Crystal record: Au3Ni3Sn2 (P-6m2)

Au3Ni3Sn2 was derived from Au3Cu3Sn2 (P-6m2; itself made from Au3Sn by substitution) by replacing Cu by Ni.

Method
The geometry is from PBEsol (GPAW, 600 eV cutoff) under symmetry constraints. Values from the machine-learned potential MACE-MPA-0 follow a separate relaxation.

Computing times, on virtual CPUs of a shared server
Method | k-points | One run
PBEsol (GPAW) | 7×7×8 | 4.5 min on 2 CPUs
MACE-MPA-0 | n/a | under 1 s on 1 CPU
One run is the wall time to compute the 8-atom cell from scratch, at fixed geometry with those k-points, plus any analysis of its bands, orbitals and charges, which differs between methods.

A machine-learned potential finds that this structure, once disturbed, distorts and gains at least 53 meV per atom. The density of states is a broadened average over interpolated bands, and can be 20% or more from the value at the Fermi level itself. The properties listed below are for a state with no moment on Ni.

Properties
Method | Formation energy (eV/atom) | Volume per atom (Å³) | Density of states at E_F (states/eV per atom)
PBEsol | −0.023 | 15.76 | 0.58
MACE-MPA-0 | 0.011 | 16.59 | n/a

It has no band gap in PBEsol, and the states at the Fermi level are mainly Ni d.

Stability
At 0 K, MACE-MPA-0 finds almost no stiffness against one strain.

Structure
The crystal is hexagonal (P-6m2). Its primitive cell in POSCAR format:
Au3Ni3Sn2
1.0
5.8534 0 0
-2.9267 5.0692 0
0 0 4.2501
Ni Sn Au
3 2 3
Direct
0.8475 0.695 0
0.305 0.1525 0
0.8475 0.1525 0
0 0 0.5
0.3333 0.6667 0
0.5087 0.0175 0.5
0.9825 0.4913 0.5
0.5087 0.4913 0.5